Relaxed structures: MgAg2

The crystal structure of MgAg2 was changed from Fd-3m to Cmcm, P63/mmc or C2/m. The composition was held, and the atoms and the lattice relaxed within each structure's symmetry.

MgAg2 (P63/mmc), unstable to distortion according to a learned potential, relaxed in PBEsol (VASP):
{"group": "P6_3/mmc", "cell": {"a": 5.461, "c": 8.705}, "sites": [["Ag", "2a", 0, 0, 0], ["Ag", "6h", 0.1707, 0.3415, 0.75], ["Mg", "4f", "1/3", "2/3", 0.0607]]}
